Relaxed structures: Zr2Co2Sn

Films of Zr2Co2Sn with (110) faces were cut to different thicknesses. Each has the bulk's composition, and bare surfaces. Indices refer to the conventional cell of the ordered crystal (Cmmm). The in-plane lattice was held at the bulk's, and all atoms relaxed.

Zr2Co2Sn (Cmmm), relaxed in LDA (CP2K):
{"group": "Cmmm", "cell": {"a": 3.798, "b": 13.3, "c": 3.276}, "sites": [["Co", "4j", 0, 0.3097, 0.5], ["Sn", "2c", 0, 0.5, 0.5], ["Zr", "4i", 0, 0.1466, 0]]}

The (110) surface of Zr2Co2Sn (Cmmm), 3.7 Å film, relaxed in r2SCAN (our DFT code):
5
Lattice="3.2692 0 0 0 7.014 0 0 0 15.628" pbc="T T F"
Zr 0 5.066 6.707
Co 1.635 3.029 7.094
Sn 1.635 0.543 7.814
Co 1.635 5.071 8.534
Zr 0 3.034 8.921

The (110) surface of Zr2Co2Sn (Cmmm), 3.7 Å film, relaxed in PBEsol (our DFT code):
5
Lattice="3.2854 0 0 0 6.9597 0 0 0 15.628" pbc="T T F"
Zr 0 5.034 6.719
Co 1.643 2.998 7.114
Sn 1.643 0.539 7.814
Co 1.643 5.04 8.514
Zr 0 3.004 8.909

The (110) surface of Zr2Co2Sn (Cmmm), 3.7 Å film, relaxed in LDA (CP2K):
5
Lattice="3.2783 0 0 0 6.9142 0 0 0 15.628" pbc="T T F"
Zr 0 4.997 6.725
Co 1.639 2.964 7.147
Sn 1.639 0.535 7.814
Co 1.639 5.021 8.481
Zr 0 2.988 8.903

The (110) surface of Zr2Co2Sn (Cmmm), 7.4 Å film, relaxed in r2SCAN (our DFT code):
10
Lattice="3.2692 0 0 0 7.014 0 0 0 19.3485" pbc="T T F"
Zr 0 4.961 6.702
Co 1.635 3.025 7.078
Sn 1.635 0.51 7.659
Co 1.635 5.062 8.545
Zr 0 2.874 9.125
Zr 0 6.313 10.223
Co 1.635 4.125 10.804
Sn 1.635 1.663 11.69
Co 1.635 6.161 12.271
Zr 0 4.226 12.646

The (110) surface of Zr2Co2Sn (Cmmm), 7.4 Å film, relaxed in PBEsol (our DFT code):
10
Lattice="3.2854 0 0 0 6.9597 0 0 0 19.3485" pbc="T T F"
Zr 0 4.919 6.759
Co 1.643 3.007 7.133
Sn 1.643 0.51 7.682
Co 1.643 5.026 8.576
Zr 0 2.822 9.142
Zr 0 6.294 10.207
Co 1.643 4.089 10.773
Sn 1.643 1.646 11.667
Co 1.643 6.108 12.216
Zr 0 4.196 12.589

The (110) surface of Zr2Co2Sn (Cmmm), 7.4 Å film, relaxed in LDA (CP2K):
10
Lattice="3.2783 0 0 0 6.9142 0 0 0 19.3485" pbc="T T F"
Zr 0 4.887 6.811
Co 1.639 2.999 7.19
Sn 1.639 0.516 7.694
Co 1.639 5.009 8.601
Zr 0 2.795 9.159
Zr 0 6.261 10.19
Co 1.639 4.047 10.748
Sn 1.639 1.626 11.654
Co 1.639 6.058 12.159
Zr 0 4.169 12.538

The (110) surface of Zr2Co2Sn (Cmmm), 11.2 Å film, relaxed in r2SCAN (our DFT code):
15
Lattice="3.2692 0 0 0 7.014 0 0 0 23.0691" pbc="T T F"
Zr 0 4.896 6.616
Co 1.635 2.976 7.044
Sn 1.635 0.469 7.613
Co 1.635 5.039 8.463
Zr 0 2.898 9.097
Zr 0 6.21 10.211
Co 1.635 4.109 10.788
Sn 1.635 1.63 11.535
Co 1.635 6.164 12.282
Zr 0 4.063 12.858
Zr 0 0.362 13.972
Co 1.635 5.234 14.606
Sn 1.635 2.79 15.456
Co 1.635 0.283 16.025
Zr 0 5.378 16.453

The (110) surface of Zr2Co2Sn (Cmmm), 11.2 Å film, relaxed in PBEsol (our DFT code):
15
Lattice="3.2854 0 0 0 6.9597 0 0 0 23.0691" pbc="T T F"
Zr 0 4.883 6.729
Co 1.643 2.986 7.139
Sn 1.643 0.491 7.671
Co 1.643 5.018 8.547
Zr 0 2.863 9.162
Zr 0 6.222 10.235
Co 1.643 4.117 10.79
Sn 1.643 1.617 11.535
Co 1.643 6.077 12.279
Zr 0 3.972 12.834
Zr 0 0.371 13.907
Co 1.643 5.175 14.522
Sn 1.643 2.743 15.398
Co 1.643 0.248 15.93
Zr 0 5.311 16.34

The (110) surface of Zr2Co2Sn (Cmmm), 11.2 Å film, relaxed in LDA (CP2K):
15
Lattice="3.2783 0 0 0 6.9142 0 0 0 23.0691" pbc="T T F"
Zr 0 4.869 6.815
Co 1.639 2.996 7.231
Sn 1.639 0.515 7.718
Co 1.639 5.021 8.608
Zr 0 2.859 9.211
Zr 0 6.195 10.254
Co 1.639 4.094 10.808
Sn 1.639 1.606 11.535
Co 1.639 6.033 12.262
Zr 0 3.932 12.815
Zr 0 0.354 13.858
Co 1.639 5.106 14.461
Sn 1.639 2.698 15.351
Co 1.639 0.217 15.838
Zr 0 5.258 16.254
